Relaxed structures: HfZrO4

One point defect at a time was put into HfZrO4: O vacancy (next to 2 Zr); Li interstitial. The perfect cell has 24 atoms. Its lattice was held, and the atoms relaxed.

A neutral Li interstitial in HfZrO4 (P-4m2), 24-atom cell, spin-polarized, relaxed in PBEsol (VASP):
{"group": "I-4m2", "cell": {"a": 7.138, "c": 10.308}, "sites": [["Hf", "2c", 0, 0.5, 0.25], ["Hf", "2d", 0, 0.5, 0.75], ["Hf", "4e", 0, 0, 0.2457], ["Li", "2b", 0, 0, 0.5], ["O", "8i", 0, 0.2148, 0.3962], ["O", "8i", 0, 0.2193, 0.8915], ["O", "8i", 0, 0.2656, 0.6443], ["O", "8i", 0, 0.2667, 0.1445], ["Zr", "8g", 0.2436, 0.2436, 0]]}
